Hf3Ta2C5 (Immm)

The starting structure is that of HfC (Fm-3m), with 2/5 of the Hf replaced by Ta in one ordered arrangement.

Method
Structure relaxed by PBEsol in the program GPAW. Relaxed separately: the machine-learned potential PET-OMat-S.

Computing times, on virtual CPUs of a shared server
Method | k-points | One run
PBEsol (GPAW) | 9×9×9 | 6.2 min on 8 CPUs
r2SCAN (VASP) | 9×9×9 | not given
PET-OMat-S | n/a | under 1 s on 1 CPU
One run is the wall time to compute the 10-atom cell from scratch, at fixed geometry with those k-points, plus any analysis of its bands, orbitals and charges, which differs between methods.

The density of states is a broadened average over interpolated bands, and can be 20% or more from the value at the Fermi level itself. The formation energy's elemental references include diamond-cubic C.

Properties
Property | PBEsol | PET-OMat-S
Formation energy (eV/atom) | −0.892 | −0.894
Bulk modulus (GPa) | n/a | 261
Density of states within 0.4 eV of E_F (states/eV per atom) | 0.25 | n/a

Stability
At 0 K, PET-OMat-S finds no imaginary vibration in a supercell of 80 atoms.

Structure
The crystal is orthorhombic (Immm). Its primitive cell in POSCAR format:
Hf3Ta2C5
1.0
-3.2042 0 0
0 4.5468 0
1.6021 -2.2734 -8.0397
C Hf Ta
5 3 2
Direct
0.7971 0.2971 0.5942
0.2029 0.7029 0.4058
0.6038 0.1038 0.2077
0 0.5 0
0.3962 0.8962 0.7923
0.6015 0.6015 0.2029
0 0 0
0.3985 0.3985 0.7971
0.7998 0.7998 0.5996
0.2002 0.2002 0.4004